Crystal record: In3Ga2Al3P3N5 (Cm)

This crystal was modelled from In3Ga2Al3P8 (Cm; itself made from InP by substitution) by replacing 62.5% of the P by N in an ordered pattern.

The geometry is from PBEsol (VASP, 520 eV cutoff) under symmetry constraints. Values from the machine-learned potential PET-OMat-S follow a separate relaxation.

Computing times, on virtual CPUs of a shared Intel Xeon server
Method | k-points | One run
PBEsol (VASP) | 6×4×6 | 3.2 min on 4 CPUs
r2SCAN (VASP) | 6×4×6 | 6 min on 6 CPUs
HSEsol (VASP) | 4×2×4 | 20 min on 16 CPUs
PET-OMat-S | n/a | under 1 s on 1 CPU
One run is the wall time to compute the 16-atom cell from scratch, at fixed geometry with those k-points, plus any analysis of its bands, orbitals and charges, which differs between methods.

The formation energy's elemental references include orthorhombic P.

Formation energy (eV/atom): PBEsol gives −0.341, PET-OMat-S gives −0.315
Volume per atom (Å³): PBEsol gives 15.65, PET-OMat-S gives 16.15
Bulk modulus (GPa): PET-OMat-S gives 106

It has no band gap in PBEsol.

At 0 K, PET-OMat-S finds no imaginary vibration in a supercell of 64 atoms. Its PBEsol energy of mixing from In3Ga2Al3P8 and In3Ga2Al3N8 in the Cm structure is +207 meV/atom.

The crystal is monoclinic (Cm). Its primitive cell in extended XYZ format, in Å:
16
Lattice="-3.5344 0 0 0 -0.5209 6.11 1.7672 11.5908 0.0305" pbc="T T T"
Al 0 8.524 0.815
Al -1.767 8.493 3.553
Al 0 5.162 4.89
N 0 8.97 2.72
N 0 3.219 4.655
N -1.767 0.388 5.155
N 0 6.653 0.443
N 0 0.455 2.039
P -1.767 6.188 3.852
P -1.767 9.076 5.835
P -1.767 3.492 1.273
Ga 0 0.291 0.025
Ga -1.767 2.338 5.232
In -1.767 5.913 1.442
In 0 2.539 2.614
In 0 11.193 3.038

Al has 2 N at 1.91 to 2.01 and 2 P at 2.29 to 2.36 Å; Ga has 3 N at 1.95 to 2.11 and 1 P at 2.24 to 2.31 Å.